Relaxed structures: CdBr2

A second layer was laid on a sheet of CdBr2, in different stackings. The atoms and the in-plane lattice relaxed, and the threefold axis kept the layers from sliding.

A sheet of CdBr2, relaxed in PBE+D3(BJ) (our DFT code):
3
Lattice="-1.997 3.4589 0 -1.997 -3.4589 0 0 0 16.1526" pbc="T T F"
Br -1.997 1.153 6.489
Cd 0 0 8.076
Br -1.997 -1.153 9.663

A sheet of CdBr2, relaxed in PBE+D3 (Quantum ESPRESSO):
3
Lattice="-1.9939 3.4535 0 -1.9939 -3.4535 0 0 0 16.1526" pbc="T T F"
Br -1.994 1.151 6.473
Cd 0 0 8.076
Br -1.994 -1.151 9.68

A sheet of CdBr2, two layers, parallel, Br over Cd, relaxed in r2SCAN+D3(BJ) (our DFT code):
6
Lattice="-1.9938 3.4533 0 -1.9938 -3.4533 0 0 0 22.2689" pbc="T T F"
Br 0 0 6.397
Cd -1.994 -1.151 7.968
Br -1.994 1.151 9.533
Br -1.994 -1.151 12.736
Cd -1.994 1.151 14.301
Br 0 0 15.871

A sheet of CdBr2, two layers, parallel, Br over Cd, relaxed in PBE+D3(BJ) (our DFT code):
6
Lattice="-1.9975 3.4598 0 -1.9975 -3.4598 0 0 0 22.2689" pbc="T T F"
Br 0 0 6.38
Cd -1.998 -1.153 7.966
Br -1.998 1.153 9.545
Br -1.998 -1.153 12.724
Cd -1.998 1.153 14.303
Br 0 0 15.889

A sheet of CdBr2, two layers, parallel, Br over Cd, relaxed in PBE+D3 (Quantum ESPRESSO):
6
Lattice="-1.9943 3.4543 0 -1.9943 -3.4543 0 0 0 22.2689" pbc="T T F"
Br 0 0 6.331
Cd -1.994 -1.151 7.934
Br -1.994 1.151 9.528
Br -1.994 -1.151 12.741
Cd -1.994 1.151 14.335
Br 0 0 15.938

A sheet of CdBr2, two layers, parallel, Br over a deeper Br, relaxed in PBE+D3(BJ) (our DFT code):
6
Lattice="-1.9972 3.4593 0 -1.9972 -3.4593 0 0 0 22.2689" pbc="T T F"
Br 0 0 6.389
Cd -1.997 -1.153 7.975
Br -1.997 1.153 9.555
Br 0 0 12.714
Cd -1.997 -1.153 14.294
Br -1.997 1.153 15.88

A sheet of CdBr2, two layers, parallel, Br over a deeper Br, relaxed in PBE+D3 (Quantum ESPRESSO):
6
Lattice="-1.9939 3.4536 0 -1.9939 -3.4536 0 0 0 22.2689" pbc="T T F"
Br 0 0 6.34
Cd -1.994 -1.151 7.943
Br -1.994 1.151 9.538
Br 0 0 12.73
Cd -1.994 -1.151 14.326
Br -1.994 1.151 15.929

A sheet of CdBr2, two layers, turned 180°, Br over Br, relaxed in PBE+D3(BJ) (our DFT code):
6
Lattice="-1.9947 3.455 0 -1.9947 -3.455 0 0 0 22.9689" pbc="T T F"
Br 0 0 6.404
Cd -1.995 -1.152 7.993
Br -1.995 1.152 9.579
Br -1.995 1.152 13.39
Cd -1.995 -1.152 14.976
Br 0 0 16.564

A sheet of CdBr2, two layers, turned 180°, Br over Br, relaxed in PBE+D3 (Quantum ESPRESSO):
6
Lattice="-1.9916 3.4496 0 -1.9916 -3.4496 0 0 0 22.9689" pbc="T T F"
Br 0 0 6.355
Cd -1.992 -1.15 7.961
Br -1.992 1.15 9.563
Br -1.992 1.15 13.406
Cd -1.992 -1.15 15.008
Br 0 0 16.614

A sheet of CdBr2, two layers, turned 180°, Br over a deeper Br, relaxed in r2SCAN+D3(BJ) (our DFT code):
6
Lattice="-1.9938 3.4534 0 -1.9938 -3.4534 0 0 0 22.2689" pbc="T T F"
Br 0 0 6.404
Cd -1.994 -1.151 7.974
Br -1.994 1.151 9.54
Br 0 0 12.729
Cd -1.994 1.151 14.295
Br -1.994 -1.151 15.865

A sheet of CdBr2, two layers, turned 180°, Br over a deeper Br, relaxed in PBE+D3(BJ) (our DFT code):
6
Lattice="-1.9973 3.4594 0 -1.9973 -3.4594 0 0 0 22.2689" pbc="T T F"
Br 0 0 6.386
Cd -1.997 -1.153 7.972
Br -1.997 1.153 9.551
Br 0 0 12.717
Cd -1.997 1.153 14.297
Br -1.997 -1.153 15.883

A sheet of CdBr2, two layers, turned 180°, Br over a deeper Br, relaxed in PBE+D3 (Quantum ESPRESSO):
6
Lattice="-1.9945 3.4546 0 -1.9945 -3.4546 0 0 0 22.2689" pbc="T T F"
Br 0 0 6.338
Cd -1.995 -1.152 7.941
Br -1.995 1.152 9.535
Br 0 0 12.733
Cd -1.995 1.152 14.328
Br -1.995 -1.152 15.931
